Cubic LiMgPtPb from first principles

This crystal was modelled from LiMgPtSb (F-43m) by replacing Sb by Pb.

Method
Structure relaxed by r2SCAN in our DFT code. Also run on that structure: RPA@r2SCAN (VASP). Relaxed separately: the hybrid HSE06 (our DFT code) and PBEsol (our DFT code).

Computing times, on virtual CPUs of a shared Intel Xeon server
Method | k-points | One run
r2SCAN (our DFT code) | 11×11×11 | 87 s on 1 CPU
PBEsol (our DFT code) | 11×11×11 | 52 s on 1 CPU
LAK (VASP) | 11×11×11 | not given
rMS-RPBEl (VASP) | 11×11×11 | not given
HSE06 (our DFT code) | 9×9×9 | 3.9 min on 4 CPUs
RPA@r2SCAN (VASP) | n/a | not given
One run is the wall time to compute the 4-atom cell from scratch, at fixed geometry with those k-points, plus any analysis of its bands, orbitals and charges, which differs between methods. The RPA's time for a cell covers about twenty starts of its program, on the primitive cell and several k-meshes, which count as one run.

The RPA's numerical error is about 5 meV per atom in a crystal with a clear gap and 15 in one without, or at times three times that, so it doesn't resolve smaller differences. HSE06 tends to make a metal's bands too wide and its moments too large, so a GGA is often nearer to measurement. The density of states is a broadened average over interpolated bands, and can be 20% or more from the value at the Fermi level itself.

Structure
The crystal is cubic (F-43m). Its primitive cell in POSCAR format:
LiMgPtPb
1.0
0 3.2945 3.2945
3.2945 0 3.2945
3.2945 3.2945 0
Li Mg Pb Pt
1 1 1 1
Direct
0 0 0
0.75 0.75 0.75
0.25 0.25 0.25
0.5 0.5 0.5

Properties
Property | Method and value
Formation energy (eV/atom) | r2SCAN gives −0.541, HSE06 gives −0.590, PBEsol gives −0.493, RPA@r2SCAN gives −0.513
Volume per atom (Å³) | r2SCAN gives 17.88, HSE06 gives 17.80, PBEsol gives 17.70
Bulk modulus (GPa) | r2SCAN gives 81, HSE06 gives 80, PBEsol gives 81
Density of states at E_F (states/eV per atom) | r2SCAN gives 0.26, HSE06 gives 0.24, PBEsol gives 0.27
Shear modulus (GPa) | r2SCAN gives 30, HSE06 gives 33, PBEsol gives 31
Debye temperature from elasticity (K) | r2SCAN gives 222, HSE06 gives 229, PBEsol gives 223
Highest phonon at Γ (cm⁻¹) | HSE06 gives 312, PBEsol gives 310

It has no band gap in r2SCAN, and the states at the Fermi level are mainly Pb p and Pt d. It has none in HSE06 either. Local-orbital optB88-vdW in the program CP2K has no result, as it failed a test of convergence.

Stability
At 0 K, PBEsol finds no imaginary vibration at the zone centre.